Relaxed structures: Al3As2Sb

One point defect at a time was put into Al3As2Sb: Al-on-As antisite; Sb vacancy; Al interstitial. The perfect cell has 30 atoms. Its lattice was held, and the atoms relaxed.

A neutral Al-on-As antisite in Al3As2Sb (I-4m2), 30-atom cell, relaxed in PBEsol (VASP):
30
Lattice="-8.27 -4.135 0 4.135 -8.27 0 2.0675 6.2025 8.7527" pbc="T T T"
Al -4.139 -8.323 0.023
Al 0.004 -4.082 0.023
Al 0 0 0.056
As -2.05 -8.277 1.364
As 2.036 -8.249 1.383
As -6.171 -4.156 1.383
As -2.085 -4.128 1.364
As 2.068 -4.135 1.393
Al -2.068 -6.203 2.748
Al -6.177 -2.078 2.735
Al -2.093 -2.057 2.735
Al 2.067 -6.18 2.785
Al 2.068 -2.09 2.785
Sb -4.129 -6.233 4.399
Sb -0.006 -6.172 4.399
Sb -4.135 -2.068 4.374
Sb -0.022 -2.098 4.37
Sb 0.022 2.098 4.37
Al 0 0 5.949
Al -4.203 -4.137 5.98
Al -4.067 0.002 5.98
Al -0.174 -4.126 6.072
Al 4.309 -4.144 6.072
Al 2.068 -4.135 7.309
As -2.026 -0.12 7.35
As 2.026 0.12 7.35
As -2.206 -4.17 7.415
As 2.206 4.17 7.415
Al 2.064 -1.941 8.666
Al -2.064 1.941 8.666

A neutral Sb vacancy in Al3As2Sb (I-4m2), 30-atom cell, relaxed in PBEsol (VASP):
{"group": "I-4", "cell": {"a": 9.246, "c": 17.505}, "sites": [["Al", "2d", 0, 0.5, 0.75], ["Al", "4f", 0, 0.5, 0.0882], ["Al", "8g", 0.0734, 0.1443, 0.9098], ["Al", "8g", 0.0904, 0.2077, 0.5907], ["Al", "8g", 0.1059, 0.204, 0.2531], ["As", "4e", 0, 0, 0.3306], ["As", "8g", 0.0914, 0.7028, 0.169], ["As", "8g", 0.0979, 0.7032, 0.8295], ["Sb", "8g", 0.1327, 0.6921, 0.5042]]}

A neutral Al interstitial in Al3As2Sb (I-4m2), 30-atom cell, relaxed in PBEsol (VASP):
{"group": "I-4", "cell": {"a": 9.246, "c": 17.505}, "sites": [["Al", "2a", 0, 0, 0], ["Al", "2d", 0, 0.5, 0.75], ["Al", "4e", 0, 0, 0.346], ["Al", "8g", 0.0958, 0.6974, 0.503], ["Al", "8g", 0.1048, 0.6954, 0.1566], ["Al", "8g", 0.109, 0.7165, 0.8467], ["As", "4f", 0, 0.5, 0.5853], ["As", "8g", 0.0884, 0.2085, 0.0743], ["As", "8g", 0.0995, 0.199, 0.423], ["Sb", "2c", 0, 0.5, 0.25], ["Sb", "8g", 0.1, 0.1967, 0.75]]}
